Orthorhombic Ca2Pt2SiGe5 from first principles

This crystal was derived from SrPdSi3 (I4mm) by replacing 83.3% of the Si by Ge in an ordered pattern, then replacing Pd by Pt, then replacing Sr by Ca.

Method
Structure relaxed by r2SCAN in the program VASP. Relaxed separately: the machine-learned potential MACE-MPA-0.

Computing times, on virtual CPUs of a shared Intel Xeon server
Method | k-points | One run
r2SCAN (VASP) | 6×6×5 | not given
r2SCAN (GPAW) | 6×6×5 | 2.2 min on 6 CPUs
r2SCAN-L (VASP) | 6×6×5 | not given
MACE-MPA-0 | n/a | under 1 s on 1 CPU
One run is the wall time to compute the 10-atom cell from scratch, at fixed geometry with those k-points, plus any analysis of its bands, orbitals and charges, which differs between methods.

The density of states is a broadened average over interpolated bands, and can be 20% or more from the value at the Fermi level itself.

Structure
The crystal is orthorhombic (Amm2). Its primitive cell in extended XYZ format, in Å:
10
Lattice="-2.2196 -2.2196 -4.972 2.2196 2.2196 -4.972 4.3992 -4.3992 0" pbc="T T T"
Si 0 0 -3.985
Ge 2.2 -2.2 -8.951
Ge 2.233 -4.419 -2.546
Ge 2.166 0.02 -2.546
Ge 4.419 -2.233 -2.546
Ge -0.02 -2.166 -2.546
Ca 0 0 -9.927
Ca 2.2 -2.2 -4.983
Pt 2.2 -2.2 -1.425
Pt 0 0 -6.312

Stability
At 0 K, MACE-MPA-0 finds no imaginary vibration in a supercell of 80 atoms.

Properties
Property | Method and value
Formation energy (eV/atom) | r2SCAN gives −0.608, MACE-MPA-0 gives −0.579
Volume per atom (Å³) | r2SCAN gives 19.42, MACE-MPA-0 gives 20.00
Bulk modulus (GPa) | MACE-MPA-0 gives 78
Density of states within 0.4 eV of E_F (states/eV per atom) | r2SCAN gives 0.30

It has no band gap in r2SCAN, and the states at the Fermi level are mainly Ge p and Pt d.